Relaxed structures: Sn3Ge5CSi3

The amount of Al in Sn3Ge5CSi3 was varied, by putting it in place of one Ge atom (site 5 of 5) in cells of 36 and 12 atoms. In each cell the atoms and the lattice relaxed.

Sn3Ge5CSi3 (P3m1), relaxed in rev-vdW-DF2 (Quantum ESPRESSO):
{"group": "P3m1", "cell": {"a": 4.007, "c": 19.794}, "sites": [["C", "1a", 0, 0, 0.8795], ["Ge", "1a", 0, 0, 0.3912], ["Ge", "1b", "1/3", "2/3", 0.0157], ["Ge", "1b", "1/3", "2/3", 0.5516], ["Ge", "1c", "2/3", "1/3", 0.2045], ["Ge", "1c", "2/3", "1/3", 0.7129], ["Si", "1a", 0, 0, 0.5122], ["Si", "1a", 0, 0, 0.9754], ["Si", "1b", "1/3", "2/3", 0.6738], ["Sn", "1b", "1/3", "2/3", 0.1489], ["Sn", "1c", "2/3", "1/3", 0.3365], ["Sn", "1c", "2/3", "1/3", 0.8476]]}

Al substituting for Ge (site 5 of 5) in Sn3Ge5CSi3 (P3m1), 6.67% Al, relaxed in rev-vdW-DF2 (Quantum ESPRESSO):
{"group": "P31m", "cell": {"a": 6.937, "c": 19.895}, "sites": [["Al", "1a", 0, 0, 0.7095], ["C", "3c", 0, 0.3352, 0.8807], ["Ge", "1a", 0, 0, 0.205], ["Ge", "2b", "1/3", "2/3", 0.2053], ["Ge", "2b", "1/3", "2/3", 0.7106], ["Ge", "3c", 0, 0.3321, 0.3925], ["Ge", "3c", 0, 0.6638, 0.5527], ["Ge", "3c", 0, 0.6669, 0.016], ["Si", "3c", 0, 0.3318, 0.513], ["Si", "3c", 0, 0.3342, 0.9753], ["Si", "3c", 0, 0.6619, 0.6744], ["Sn", "1a", 0, 0, 0.336], ["Sn", "1a", 0, 0, 0.8439], ["Sn", "2b", "1/3", "2/3", 0.3369], ["Sn", "2b", "1/3", "2/3", 0.8454], ["Sn", "3c", 0, 0.6667, 0.1484]]}

Al substituting for Ge (site 5 of 5) in Sn3Ge5CSi3 (P3m1), 20% Al, relaxed in rev-vdW-DF2 (Quantum ESPRESSO) (doubtful):
12
Lattice="3.9976 0 0 -1.9988 3.462 0 0 0 20.1709" pbc="T T T"
Ge 0 2.308 0.376
Sn 0 2.308 3.006
Ge 1.999 1.154 4.143
Sn 1.999 1.154 6.759
Ge 0 0 7.886
Si 0 0 10.281
Ge 0 2.308 11.086
Si 0 2.308 13.484
Al 1.999 1.154 14.376
Sn 1.999 1.154 17.101
C 0 0 17.85
Si 0 0 19.72
